Relaxed structures: SrZn2Ge2

In SrZn2Ge2, every Sr atom was replaced by Na, Sc, Eu or Pb. Each began in the structure of SrZn2Ge2, and the atoms and the lattice relaxed within its symmetry.

ScZn2Ge2 (I4/mmm), unstable to distortion according to a learned potential, relaxed in r2SCAN (our DFT code):
{"group": "I4/mmm", "cell": {"a": 3.898, "c": 11.529}, "sites": [["Ge", "4e", 0, 0, 0.3928], ["Sc", "2a", 0, 0, 0], ["Zn", "4d", 0, 0.5, 0.25]]}

ScZn2Ge2 (I4/mmm), unstable to distortion according to a learned potential, relaxed in PBEsol (VASP):
{"group": "I4/mmm", "cell": {"a": 3.86, "c": 11.559}, "sites": [["Ge", "4e", 0, 0, 0.3937], ["Sc", "2a", 0, 0, 0], ["Zn", "4d", 0, 0.5, 0.25]]}

PbZn2Ge2 (I4/mmm), unstable to distortion according to a learned potential, relaxed in PBEsol (VASP):
{"group": "I4/mmm", "cell": {"a": 4.333, "c": 10.583}, "sites": [["Ge", "4e", 0, 0, 0.3825], ["Pb", "2a", 0, 0, 0], ["Zn", "4d", 0, 0.5, 0.25]]}

NaZn2Ge2 (I4/mmm), held on the lattice of SrZn2Ge2, relaxed in r2SCAN (our DFT code):
{"group": "I4/mmm", "cell": {"a": 4.386, "c": 10.535}, "sites": [["Ge", "4e", 0, 0, 0.3834], ["Na", "2a", 0, 0, 0], ["Zn", "4d", 0, 0.5, 0.25]]}

NaZn2Ge2 (I4/mmm), held on the lattice of SrZn2Ge2, relaxed in PBEsol (VASP):
{"group": "I4/mmm", "cell": {"a": 4.353, "c": 10.482}, "sites": [["Ge", "4e", 0, 0, 0.3829], ["Na", "2a", 0, 0, 0], ["Zn", "4d", 0, 0.5, 0.25]]}
